Relaxed structures: Mo3Pt2Cu3

In Mo3Pt2Cu3, every Pt atom was replaced by Al, Ru or Rh. Each began in the structure of Mo3Pt2Cu3, and the atoms and the lattice relaxed within its symmetry.

Mo3Pt2Cu3 (P-4m2), relaxed in WC (GPAW):
{"group": "P-4m2", "cell": {"a": 3.865, "c": 7.482}, "sites": [["Cu", "1c", 0.5, 0.5, 0.5], ["Cu", "2g", 0, 0.5, 0.7469], ["Mo", "1b", 0.5, 0.5, 0], ["Mo", "2g", 0, 0.5, 0.2485], ["Pt", "1a", 0, 0, 0], ["Pt", "1d", 0, 0, 0.5]]}

Mo3Pt2Cu3 (P-4m2), relaxed in BEEF-vdW (VASP):
{"group": "P-4m2", "cell": {"a": 3.928, "c": 7.562}, "sites": [["Cu", "1c", 0.5, 0.5, 0.5], ["Cu", "2g", 0, 0.5, 0.7472], ["Mo", "1b", 0.5, 0.5, 0], ["Mo", "2g", 0, 0.5, 0.2468], ["Pt", "1a", 0, 0, 0], ["Pt", "1d", 0, 0, 0.5]]}

Mo3Al2Cu3 (P-4m2), unstable to distortion according to a learned potential, relaxed in PBEsol (our DFT code):
{"group": "P-4m2", "cell": {"a": 3.86, "c": 7.376}, "sites": [["Al", "1a", 0, 0, 0], ["Al", "1d", 0, 0, 0.5], ["Cu", "1c", 0.5, 0.5, 0.5], ["Cu", "2g", 0, 0.5, 0.7286], ["Mo", "1b", 0.5, 0.5, 0], ["Mo", "2g", 0, 0.5, 0.2474]]}

Mo3Al2Cu3 (P-4m2), unstable to distortion according to a learned potential, relaxed in WC (GPAW):
{"group": "P-4m2", "cell": {"a": 3.87, "c": 7.399}, "sites": [["Al", "1a", 0, 0, 0], ["Al", "1d", 0, 0, 0.5], ["Cu", "1c", 0.5, 0.5, 0.5], ["Cu", "2g", 0, 0.5, 0.7288], ["Mo", "1b", 0.5, 0.5, 0], ["Mo", "2g", 0, 0.5, 0.2468]]}

Mo3Al2Cu3 (P-4m2), unstable to distortion according to a learned potential, relaxed in BEEF-vdW (VASP):
{"group": "P-4m2", "cell": {"a": 3.926, "c": 7.465}, "sites": [["Al", "1a", 0, 0, 0], ["Al", "1d", 0, 0, 0.5], ["Cu", "1c", 0.5, 0.5, 0.5], ["Cu", "2g", 0, 0.5, 0.7298], ["Mo", "1b", 0.5, 0.5, 0], ["Mo", "2g", 0, 0.5, 0.2458]]}

Mo3Al2Cu3 (P-4m2), unstable to distortion according to a learned potential, relaxed in r2SCAN+SOC (our DFT code):
{"group": "P-4m2", "cell": {"a": 3.886, "c": 7.384}, "sites": [["Al", "1a", 0, 0, 0], ["Al", "1d", 0, 0, 0.5], ["Cu", "1c", 0.5, 0.5, 0.5], ["Cu", "2g", 0, 0.5, 0.727], ["Mo", "1b", 0.5, 0.5, 0], ["Mo", "2g", 0, 0.5, 0.2474]]}

Mo3Al2Cu3 (P-4m2), unstable to distortion according to a learned potential, relaxed in HSE06 (our DFT code):
{"group": "P-4m2", "cell": {"a": 3.901, "c": 7.348}, "sites": [["Al", "1a", 0, 0, 0], ["Al", "1d", 0, 0, 0.5], ["Cu", "1c", 0.5, 0.5, 0.5], ["Cu", "2g", 0, 0.5, 0.7278], ["Mo", "1b", 0.5, 0.5, 0], ["Mo", "2g", 0, 0.5, 0.2452]]}

Mo3Ru2Cu3 (P-4m2), relaxed in PBEsol (our DFT code):
{"group": "P-4m2", "cell": {"a": 3.793, "c": 7.479}, "sites": [["Cu", "1c", 0.5, 0.5, 0.5], ["Cu", "2g", 0, 0.5, 0.746], ["Mo", "1b", 0.5, 0.5, 0], ["Mo", "2g", 0, 0.5, 0.2559], ["Ru", "1a", 0, 0, 0], ["Ru", "1d", 0, 0, 0.5]]}

Mo3Ru2Cu3 (P-4m2), relaxed in WC (GPAW):
{"group": "P-4m2", "cell": {"a": 3.807, "c": 7.484}, "sites": [["Cu", "1c", 0.5, 0.5, 0.5], ["Cu", "2g", 0, 0.5, 0.7457], ["Mo", "1b", 0.5, 0.5, 0], ["Mo", "2g", 0, 0.5, 0.2549], ["Ru", "1a", 0, 0, 0], ["Ru", "1d", 0, 0, 0.5]]}

Mo3Ru2Cu3 (P-4m2), relaxed in BEEF-vdW (VASP):
{"group": "P-4m2", "cell": {"a": 3.893, "c": 7.471}, "sites": [["Cu", "1c", 0.5, 0.5, 0.5], ["Cu", "2g", 0, 0.5, 0.7443], ["Mo", "1b", 0.5, 0.5, 0], ["Mo", "2g", 0, 0.5, 0.2507], ["Ru", "1a", 0, 0, 0], ["Ru", "1d", 0, 0, 0.5]]}

Mo3Ru2Cu3 (P-4m2), relaxed in r2SCAN+SOC (our DFT code):
{"group": "P-4m2", "cell": {"a": 3.826, "c": 7.472}, "sites": [["Cu", "1c", 0.5, 0.5, 0.5], ["Cu", "2g", 0, 0.5, 0.7446], ["Mo", "1b", 0.5, 0.5, 0], ["Mo", "2g", 0, 0.5, 0.2554], ["Ru", "1a", 0, 0, 0], ["Ru", "1d", 0, 0, 0.5]]}

Mo3Rh2Cu3 (P-4m2), relaxed in PBEsol (our DFT code):
{"group": "P-4m2", "cell": {"a": 3.808, "c": 7.441}, "sites": [["Cu", "1c", 0.5, 0.5, 0.5], ["Cu", "2g", 0, 0.5, 0.7462], ["Mo", "1b", 0.5, 0.5, 0], ["Mo", "2g", 0, 0.5, 0.2499], ["Rh", "1a", 0, 0, 0], ["Rh", "1d", 0, 0, 0.5]]}

Mo3Rh2Cu3 (P-4m2), relaxed in WC (GPAW):
{"group": "P-4m2", "cell": {"a": 3.825, "c": 7.456}, "sites": [["Cu", "1c", 0.5, 0.5, 0.5], ["Cu", "2g", 0, 0.5, 0.7459], ["Mo", "1b", 0.5, 0.5, 0], ["Mo", "2g", 0, 0.5, 0.249], ["Rh", "1a", 0, 0, 0], ["Rh", "1d", 0, 0, 0.5]]}

Mo3Rh2Cu3 (P-4m2), relaxed in BEEF-vdW (VASP):
{"group": "P-4m2", "cell": {"a": 3.898, "c": 7.495}, "sites": [["Cu", "1c", 0.5, 0.5, 0.5], ["Cu", "2g", 0, 0.5, 0.7454], ["Mo", "1b", 0.5, 0.5, 0], ["Mo", "2g", 0, 0.5, 0.2458], ["Rh", "1a", 0, 0, 0], ["Rh", "1d", 0, 0, 0.5]]}

Mo3Rh2Cu3 (P-4m2), relaxed in r2SCAN+SOC (our DFT code):
{"group": "P-4m2", "cell": {"a": 3.85, "c": 7.407}, "sites": [["Cu", "1c", 0.5, 0.5, 0.5], ["Cu", "2g", 0, 0.5, 0.7446], ["Mo", "1b", 0.5, 0.5, 0], ["Mo", "2g", 0, 0.5, 0.2483], ["Rh", "1a", 0, 0, 0], ["Rh", "1d", 0, 0, 0.5]]}

Mo3Rh2Cu3 (P-4m2), relaxed in HSE06 (our DFT code):
{"group": "P-4m2", "cell": {"a": 3.859, "c": 7.356}, "sites": [["Cu", "1c", 0.5, 0.5, 0.5], ["Cu", "2g", 0, 0.5, 0.744], ["Mo", "1b", 0.5, 0.5, 0], ["Mo", "2g", 0, 0.5, 0.2443], ["Rh", "1a", 0, 0, 0], ["Rh", "1d", 0, 0, 0.5]]}
